Relaxed structures: AsCl3

Hydrostatic pressure was applied to AsCl3. The atoms and the lattice relaxed at each pressure.

AsCl3 (R-3), relaxed in LDA (GPAW):
{"group": "R-3", "cell": {"a": 6.324, "c": 17.053}, "sites": [["As", "6c", 0, 0, 0.1821], ["Cl", "18f", 0.0046, 0.6968, 0.2522]]}

AsCl3 (R-3), relaxed in vdW-DF (SIESTA):
{"group": "R-3", "cell": {"a": 6.787, "c": 20.043}, "sites": [["As", "6c", 0, 0, 0.1986], ["Cl", "18f", 0.0062, 0.3023, 0.2532]]}

AsCl3 (R-3), at 1.5 GPa, relaxed in HSE06+D3 (VASP):
{"group": "R-3", "cell": {"a": 6.361, "c": 18.939}, "sites": [["As", "6c", 0, 0, 0.1981], ["Cl", "18f", 0.0108, 0.7048, 0.2544]]}

AsCl3 (R-3), at 1.5 GPa, relaxed in rev-vdW-DF2 (VASP):
{"group": "R-3", "cell": {"a": 6.277, "c": 17.616}, "sites": [["As", "6c", 0, 0, 0.1881], ["Cl", "18f", 0.0098, 0.6924, 0.2537]]}

AsCl3 (R-3), at 1.5 GPa, relaxed in r2SCAN+D3(BJ) (VASP):
{"group": "R-3", "cell": {"a": 6.217, "c": 18.521}, "sites": [["As", "6c", 0, 0, 0.1977], ["Cl", "18f", 0.0099, 0.6945, 0.2557]]}

AsCl3 (R-3), at 1.5 GPa, relaxed in vdW-DF (SIESTA):
{"group": "R-3", "cell": {"a": 6.485, "c": 18.828}, "sites": [["As", "6c", 0, 0, 0.1957], ["Cl", "18f", 0.0079, 0.6908, 0.255]]}

AsCl3 (R-3), at 3 GPa, relaxed in HSE06+D3 (VASP):
{"group": "R-3", "cell": {"a": 6.171, "c": 18.29}, "sites": [["As", "6c", 0, 0, 0.1969], ["Cl", "18f", 0.0115, 0.6959, 0.2557]]}

AsCl3 (R-3), at 3 GPa, relaxed in rev-vdW-DF2 (VASP):
{"group": "R-3", "cell": {"a": 6.15, "c": 17.084}, "sites": [["As", "6c", 0, 0, 0.1851], ["Cl", "18f", 0.0085, 0.6562, 0.9213]]}

AsCl3 (R-3), at 3 GPa, relaxed in r2SCAN+D3(BJ) (VASP):
{"group": "R-3", "cell": {"a": 6.08, "c": 18.005}, "sites": [["As", "6c", 0, 0, 0.1964], ["Cl", "18f", 0.0105, 0.3546, 0.9232]]}

AsCl3 (R-3), at 3 GPa, relaxed in vdW-DF (SIESTA):
{"group": "R-3", "cell": {"a": 6.346, "c": 18.069}, "sites": [["As", "6c", 0, 0, 0.192], ["Cl", "18f", 0.0086, 0.3513, 0.9221]]}

AsCl3 (R-3), at 6 GPa, relaxed in LDA (GPAW) (doubtful: it relaxed to a cell whose proportions differ from the given one's by over 8%):
{"group": "R-3", "cell": {"a": 5.892, "c": 15.846}, "sites": [["As", "6c", 0, 0, 0.1693], ["Cl", "18f", 0.0043, 0.3284, 0.4106]]}

AsCl3 (R-3), at 6 GPa, relaxed in vdW-DF (SIESTA):
{"group": "R-3", "cell": {"a": 6.188, "c": 16.992}, "sites": [["As", "6c", 0, 0, 0.1823], ["Cl", "18f", 0.0004, 0.3439, 0.0777]]}
